Relaxed structures: Hf2ZrS6

Biaxial strain was applied to Hf2ZrS6 in the (001) plane. Positive strain is tensile. Indices refer to the conventional cell of the ordered crystal (C2/m). On the hexagonal axes of the simpler crystal in which Zr and Hf aren't told apart, (001) is of the type {0001}. The atoms and the rest of the lattice relaxed, so that the only stress is the imposed one.

Hf2ZrS6 (C2/m), -3% biaxial strain in the (001) plane, relaxed in PBE+D3(BJ) (VASP):
{"group": "C2/m", "cell": {"a": 18.192, "b": 3.503, "c": 5.801, "beta": 90.01}, "sites": [["Hf", "4i", 0.1669, 0, 0.9998], ["S", "4i", 0.0566, 0, 0.2606], ["S", "4i", 0.112, 0.5, 0.7406], ["S", "4i", 0.2221, 0.5, 0.2583], ["Zr", "2b", 0, 0.5, 0]]}

Hf2ZrS6 (C2/m), -1.5% biaxial strain in the (001) plane, relaxed in PBE+D3(BJ) (VASP):
{"group": "C2/m", "cell": {"a": 18.474, "b": 3.557, "c": 5.772, "beta": 90.01}, "sites": [["Hf", "4i", 0.1669, 0, 0.9998], ["S", "4i", 0.0566, 0, 0.2576], ["S", "4i", 0.1121, 0.5, 0.7434], ["S", "4i", 0.2221, 0.5, 0.2555], ["Zr", "2b", 0, 0.5, 0]]}

Hf2ZrS6 (C2/m), +1.5% biaxial strain in the (001) plane, relaxed in PBE+D3(BJ) (VASP):
{"group": "C2/m", "cell": {"a": 19.036, "b": 3.666, "c": 5.707, "beta": 90.02}, "sites": [["Hf", "4i", 0.167, 0, 0.9996], ["S", "4i", 0.0567, 0, 0.2516], ["S", "4i", 0.1121, 0.5, 0.7491], ["S", "4i", 0.2221, 0.5, 0.2498], ["Zr", "2b", 0, 0.5, 0]]}

Hf2ZrS6 (C2/m), +3% biaxial strain in the (001) plane, relaxed in PBE+D3(BJ) (VASP):
{"group": "C2/m", "cell": {"a": 19.318, "b": 3.72, "c": 5.669, "beta": 90.02}, "sites": [["Hf", "4i", 0.167, 0, 0.9994], ["S", "4i", 0.0567, 0, 0.2486], ["S", "4i", 0.1121, 0.5, 0.7518], ["S", "4i", 0.2221, 0.5, 0.2469], ["Zr", "2b", 0, 0.5, 0]]}

Hf2ZrS6 (C2/m), +3% biaxial strain in the (001) plane, other dimensions held, relaxed in PBE+D3(BJ) (VASP):
{"group": "C2/m", "cell": {"a": 19.318, "b": 3.72, "c": 5.742, "beta": 90.02}, "sites": [["Hf", "4i", 0.167, 0, 0.9994], ["S", "4i", 0.0567, 0, 0.2459], ["S", "4i", 0.1121, 0.5, 0.7545], ["S", "4i", 0.2221, 0.5, 0.2442], ["Zr", "2b", 0, 0.5, 0]]}
